Relaxed structures: Sc3AlN4

Biaxial strain was applied to Sc3AlN4 in the (001) plane. Positive strain is tensile. The atoms and the rest of the lattice relaxed, so that the only stress is the imposed one.

Sc3AlN4 (Pm-3m), relaxed in rSCAN (VASP):
{"group": "Pm-3m", "cell": {"a": 4.413}, "sites": [["Al", "1a", 0, 0, 0], ["N", "1b", 0.5, 0.5, 0.5], ["N", "3d", 0, 0, 0.5], ["Sc", "3c", 0, 0.5, 0.5]]}

Sc3AlN4 (Pm-3m), relaxed in rMS-RPBEl (VASP):
{"group": "Pm-3m", "cell": {"a": 4.452}, "sites": [["Al", "1a", 0, 0, 0], ["N", "1b", 0.5, 0.5, 0.5], ["N", "3d", 0, 0, 0.5], ["Sc", "3c", 0, 0.5, 0.5]]}

Sc3AlN4 (Pm-3m), +1.5% biaxial strain in the (001) plane, relaxed in HSE06 (VASP):
{"group": "P4/mmm", "cell": {"a": 4.477, "c": 4.372}, "sites": [["Al", "1a", 0, 0, 0], ["N", "1b", 0, 0, 0.5], ["N", "1d", 0.5, 0.5, 0.5], ["N", "2f", 0, 0.5, 0], ["Sc", "1c", 0.5, 0.5, 0], ["Sc", "2e", 0, 0.5, 0.5]]}

Sc3AlN4 (Pm-3m), +1.5% biaxial strain in the (001) plane, relaxed in PBEsol (Quantum ESPRESSO):
{"group": "P4/mmm", "cell": {"a": 4.455, "c": 4.353}, "sites": [["Al", "1a", 0, 0, 0], ["N", "1b", 0, 0, 0.5], ["N", "1d", 0.5, 0.5, 0.5], ["N", "2f", 0, 0.5, 0], ["Sc", "1c", 0.5, 0.5, 0], ["Sc", "2e", 0, 0.5, 0.5]]}

Sc3AlN4 (Pm-3m), +1.5% biaxial strain in the (001) plane, relaxed in r2SCAN (VASP):
{"group": "P4/mmm", "cell": {"a": 4.488, "c": 4.384}, "sites": [["Al", "1a", 0, 0, 0], ["N", "1b", 0, 0, 0.5], ["N", "1d", 0.5, 0.5, 0.5], ["N", "2f", 0, 0.5, 0], ["Sc", "1c", 0.5, 0.5, 0], ["Sc", "2e", 0, 0.5, 0.5]]}

Sc3AlN4 (Pm-3m), +1.5% biaxial strain in the (001) plane, relaxed in rSCAN (VASP):
{"group": "P4/mmm", "cell": {"a": 4.479, "c": 4.374}, "sites": [["Al", "1a", 0, 0, 0], ["N", "1b", 0, 0, 0.5], ["N", "1d", 0.5, 0.5, 0.5], ["N", "2f", 0, 0.5, 0], ["Sc", "1c", 0.5, 0.5, 0], ["Sc", "2e", 0, 0.5, 0.5]]}

Sc3AlN4 (Pm-3m), +1.5% biaxial strain in the (001) plane, relaxed in rMS-RPBEl (VASP):
{"group": "P4/mmm", "cell": {"a": 4.518, "c": 4.415}, "sites": [["Al", "1a", 0, 0, 0], ["N", "1b", 0, 0, 0.5], ["N", "1d", 0.5, 0.5, 0.5], ["N", "2f", 0, 0.5, 0], ["Sc", "1c", 0.5, 0.5, 0], ["Sc", "2e", 0, 0.5, 0.5]]}

Sc3AlN4 (Pm-3m), +3% biaxial strain in the (001) plane, relaxed in HSE06 (VASP):
{"group": "P4/mmm", "cell": {"a": 4.543, "c": 4.336}, "sites": [["Al", "1a", 0, 0, 0], ["N", "1b", 0, 0, 0.5], ["N", "1d", 0.5, 0.5, 0.5], ["N", "2f", 0, 0.5, 0], ["Sc", "1c", 0.5, 0.5, 0], ["Sc", "2e", 0, 0.5, 0.5]]}

Sc3AlN4 (Pm-3m), +3% biaxial strain in the (001) plane, relaxed in PBEsol (Quantum ESPRESSO):
{"group": "P4/mmm", "cell": {"a": 4.52, "c": 4.32}, "sites": [["Al", "1a", 0, 0, 0], ["N", "1b", 0, 0, 0.5], ["N", "1d", 0.5, 0.5, 0.5], ["N", "2f", 0, 0.5, 0], ["Sc", "1c", 0.5, 0.5, 0], ["Sc", "2e", 0, 0.5, 0.5]]}

Sc3AlN4 (Pm-3m), +3% biaxial strain in the (001) plane, relaxed in r2SCAN (VASP):
{"group": "P4/mmm", "cell": {"a": 4.554, "c": 4.349}, "sites": [["Al", "1a", 0, 0, 0], ["N", "1b", 0, 0, 0.5], ["N", "1d", 0.5, 0.5, 0.5], ["N", "2f", 0, 0.5, 0], ["Sc", "1c", 0.5, 0.5, 0], ["Sc", "2e", 0, 0.5, 0.5]]}

Sc3AlN4 (Pm-3m), +3% biaxial strain in the (001) plane, relaxed in rSCAN (VASP):
{"group": "P4/mmm", "cell": {"a": 4.545, "c": 4.339}, "sites": [["Al", "1a", 0, 0, 0], ["N", "1b", 0, 0, 0.5], ["N", "1d", 0.5, 0.5, 0.5], ["N", "2f", 0, 0.5, 0], ["Sc", "1c", 0.5, 0.5, 0], ["Sc", "2e", 0, 0.5, 0.5]]}

Sc3AlN4 (Pm-3m), +3% biaxial strain in the (001) plane, relaxed in rMS-RPBEl (VASP):
{"group": "P4/mmm", "cell": {"a": 4.585, "c": 4.384}, "sites": [["Al", "1a", 0, 0, 0], ["N", "1b", 0, 0, 0.5], ["N", "1d", 0.5, 0.5, 0.5], ["N", "2f", 0, 0.5, 0], ["Sc", "1c", 0.5, 0.5, 0], ["Sc", "2e", 0, 0.5, 0.5]]}

Sc3AlN4 (Pm-3m), +4.5% biaxial strain in the (001) plane, relaxed in HSE06 (VASP):
{"group": "P4/mmm", "cell": {"a": 4.609, "c": 4.303}, "sites": [["Al", "1a", 0, 0, 0], ["N", "1b", 0, 0, 0.5], ["N", "1d", 0.5, 0.5, 0.5], ["N", "2f", 0, 0.5, 0], ["Sc", "1c", 0.5, 0.5, 0], ["Sc", "2e", 0, 0.5, 0.5]]}

Sc3AlN4 (Pm-3m), +4.5% biaxial strain in the (001) plane, relaxed in PBEsol (Quantum ESPRESSO):
{"group": "P4/mmm", "cell": {"a": 4.586, "c": 4.29}, "sites": [["Al", "1a", 0, 0, 0], ["N", "1b", 0, 0, 0.5], ["N", "1d", 0.5, 0.5, 0.5], ["N", "2f", 0, 0.5, 0], ["Sc", "1c", 0.5, 0.5, 0], ["Sc", "2e", 0, 0.5, 0.5]]}

Sc3AlN4 (Pm-3m), +4.5% biaxial strain in the (001) plane, relaxed in r2SCAN (VASP):
{"group": "P4/mmm", "cell": {"a": 4.62, "c": 4.316}, "sites": [["Al", "1a", 0, 0, 0], ["N", "1b", 0, 0, 0.5], ["N", "1d", 0.5, 0.5, 0.5], ["N", "2f", 0, 0.5, 0], ["Sc", "1c", 0.5, 0.5, 0], ["Sc", "2e", 0, 0.5, 0.5]]}

Sc3AlN4 (Pm-3m), +4.5% biaxial strain in the (001) plane, relaxed in rSCAN (VASP):
{"group": "P4/mmm", "cell": {"a": 4.611, "c": 4.307}, "sites": [["Al", "1a", 0, 0, 0], ["N", "1b", 0, 0, 0.5], ["N", "1d", 0.5, 0.5, 0.5], ["N", "2f", 0, 0.5, 0], ["Sc", "1c", 0.5, 0.5, 0], ["Sc", "2e", 0, 0.5, 0.5]]}

Sc3AlN4 (Pm-3m), +4.5% biaxial strain in the (001) plane, relaxed in rMS-RPBEl (VASP):
{"group": "P4/mmm", "cell": {"a": 4.652, "c": 4.352}, "sites": [["Al", "1a", 0, 0, 0], ["N", "1b", 0, 0, 0.5], ["N", "1d", 0.5, 0.5, 0.5], ["N", "2f", 0, 0.5, 0], ["Sc", "1c", 0.5, 0.5, 0], ["Sc", "2e", 0, 0.5, 0.5]]}

Sc3AlN4 (Pm-3m), +4.5% biaxial strain in the (001) plane, other dimensions held, relaxed in HSE06 (VASP):
{"group": "P4/mmm", "cell": {"a": 4.609, "c": 4.411}, "sites": [["Al", "1a", 0, 0, 0], ["N", "1b", 0, 0, 0.5], ["N", "1d", 0.5, 0.5, 0.5], ["N", "2f", 0, 0.5, 0], ["Sc", "1c", 0.5, 0.5, 0], ["Sc", "2e", 0, 0.5, 0.5]]}

Sc3AlN4 (Pm-3m), +4.5% biaxial strain in the (001) plane, other dimensions held, relaxed in PBEsol (Quantum ESPRESSO):
{"group": "P4/mmm", "cell": {"a": 4.586, "c": 4.389}, "sites": [["Al", "1a", 0, 0, 0], ["N", "1b", 0, 0, 0.5], ["N", "1d", 0.5, 0.5, 0.5], ["N", "2f", 0, 0.5, 0], ["Sc", "1c", 0.5, 0.5, 0], ["Sc", "2e", 0, 0.5, 0.5]]}

Sc3AlN4 (Pm-3m), +4.5% biaxial strain in the (001) plane, other dimensions held, relaxed in r2SCAN (VASP):
{"group": "P4/mmm", "cell": {"a": 4.62, "c": 4.421}, "sites": [["Al", "1a", 0, 0, 0], ["N", "1b", 0, 0, 0.5], ["N", "1d", 0.5, 0.5, 0.5], ["N", "2f", 0, 0.5, 0], ["Sc", "1c", 0.5, 0.5, 0], ["Sc", "2e", 0, 0.5, 0.5]]}

Sc3AlN4 (Pm-3m), +4.5% biaxial strain in the (001) plane, other dimensions held, relaxed in rSCAN (VASP):
{"group": "P4/mmm", "cell": {"a": 4.611, "c": 4.413}, "sites": [["Al", "1a", 0, 0, 0], ["N", "1b", 0, 0, 0.5], ["N", "1d", 0.5, 0.5, 0.5], ["N", "2f", 0, 0.5, 0], ["Sc", "1c", 0.5, 0.5, 0], ["Sc", "2e", 0, 0.5, 0.5]]}

Sc3AlN4 (Pm-3m), +4.5% biaxial strain in the (001) plane, other dimensions held, relaxed in rMS-RPBEl (VASP):
{"group": "P4/mmm", "cell": {"a": 4.652, "c": 4.452}, "sites": [["Al", "1a", 0, 0, 0], ["N", "1b", 0, 0, 0.5], ["N", "1d", 0.5, 0.5, 0.5], ["N", "2f", 0, 0.5, 0], ["Sc", "1c", 0.5, 0.5, 0], ["Sc", "2e", 0, 0.5, 0.5]]}
